Trigonal EuSiN2 from first principles

EuSiN2 was modelled from EuSnN2 (P3m1; itself made from GaN by substitution) by replacing Sn by Si.

How was it computed?
We optimised the atoms and lattice with plane-wave PBE in VASP, keeping the symmetry. We then ran r2SCAN+rVV10 (VASP) on the result. For comparison we relaxed it with the machine-learned potential SevenNet-l3i5.

Computing times, on virtual CPUs of a shared server
Method | k-points | One run
PBE (VASP) | 11×11×6 | 2.2 min on 2 CPUs
r2SCAN+rVV10 (VASP) | 11×11×6 | 20 min on 1 CPU
SevenNet-l3i5 | n/a | under 1 s on 1 CPU
One run is the wall time to compute the 4-atom cell from scratch, at fixed geometry with those k-points, plus any analysis of its bands, orbitals and charges, which differs between methods.

The density of states is a broadened average over interpolated bands, and can be 20% or more from the value at the Fermi level itself. The orbitals' densities at the program's own Fermi level add up to more than the PBE density of states. Two such values in three are over 10% too low, and some by half. PBE: Without U the 4f levels lie too near the Fermi level. r2SCAN+rVV10: Without U the 4f levels lie too near the Fermi level. Bulk EuSiN2 was computed with parallel spins. At its relaxed geometry under PBE, one antiparallel start ends about 45 meV per magnetic atom higher, and no other order was tried.

Where are the atoms?
The crystal is trigonal (P3m1). Its primitive cell in JSON:
{"lattice_angstrom": [[1.6219, 0.0, 2.8092], [-3.2438, 0.0, 0.0], [0.0, -6.1662, 0.0]], "species": ["N", "N", "Si", "Eu"], "fractional": [[0.0, 0.0, 0.7952], [0.6667, 0.3333, 0.4301], [0.0, 0.0, 0.5236], [0.6667, 0.3333, 0.0011]]}

What is known of its stability?
At 0 K, SevenNet-l3i5 finds it unstable against strain.

What does the calculation predict?
Property | PBE | SevenNet-l3i5 | r2SCAN+rVV10
Formation energy (eV/atom) | −0.624 | −0.681 | n/a
Spin moment per atom (μB) | 1.73 | n/a | 1.74
Volume per atom (Å³) | 14.05 | 14.05 | n/a
Density of states at E_F (states/eV per atom) | 0.34 | n/a | 0.25

It has no band gap in PBE, and the states at the Fermi level are mainly Eu f.